Computed properties of ScAgSn2 (P4/mmm)

The starting structure is a calculated one, made by putting other elements into a structure from the Materials Project or the Crystallography Open Database and relaxing it with the learned potential PET-OMat.

Our DFT code relaxed the cell in r2SCAN, with our DFT code's soft PAW datasets, plane waves to 500 eV, Gaussian smearing of 0.1 eV. A copy was also relaxed with PBEsol (our DFT code).

Computing times, on virtual CPUs of a shared AMD EPYC server
Method | k-points | One run
r2SCAN (our DFT code) | 8×8×9 | 34 s on 1 CPU
r2SCAN (VASP) | 8×8×9 | not given
PBEsol (our DFT code) | 8×8×9 | 26 s on 1 CPU
r2SCAN+rVV10 (VASP) | 8×8×9 | not given
rMS-RPBEl (VASP) | 8×8×9 | not given
HSE06 (our DFT code) | 7×7×7 | 48 s on 2 CPUs
One run is the wall time to compute the 4-atom cell from scratch, at fixed geometry with those k-points, plus any analysis of its bands, orbitals and charges, which differs between methods.

The plasma energy is the unscreened one, from the bands' slopes on the Fermi surface, which was sampled on a fine grid of its own, and not on the k-mesh. It is not the plasmon's energy, which is shifted by transitions between bands. Among metals that have been measured, Drude fits to optical data mostly come within 10% of such values for simple and noble metals. They are up to about 40% lower for transition metals and their compounds, and lower still for strongly correlated ones. The mean over directions is a root mean square. The product ρλ of resistivity and mean free path follows from the Fermi surface alone, which was sampled on a fine grid of its own, and not on the k-mesh. It assumes one mean free path λ for all electrons, and gives neither ρ nor λ by itself. The smaller it is, the less resistivity a thin film's or wire's surfaces add. As a guide to real films it is rough: among metals that have been measured, fits to resistivity against thickness match it for some, and are larger for most, at times tenfold. The mean over directions is a harmonic one.

The crystal is tetragonal (P4/mmm). Its primitive cell in POSCAR format:
ScAgSn2
1.0
4.5408 0 0
0 4.5408 0
0 0 4.1827
Sc Ag Sn
1 1 2
Direct
0 0 0
0.5 0.5 0
0 0.5 0.5
0.5 0 0.5

At 0 K, the machine-learned potential PET-OMAD-S finds no imaginary vibration in a supercell of 32 atoms.

Formation energy (eV/atom): r2SCAN gives −0.332, PBEsol gives −0.423
Volume per atom (Å³): r2SCAN gives 21.56, PBEsol gives 20.87
Drude plasma energy (mean over directions), in eV: r2SCAN gives 5.60, PBEsol gives 5.45
Resistivity times mean free path, ρλ (mean over directions), in 10⁻¹⁶ Ω m²: r2SCAN gives 12.9, PBEsol gives 12.2

It has no band gap in r2SCAN, and the states at the Fermi level are mainly Sn p and Sc d. It has none in HSE06 either.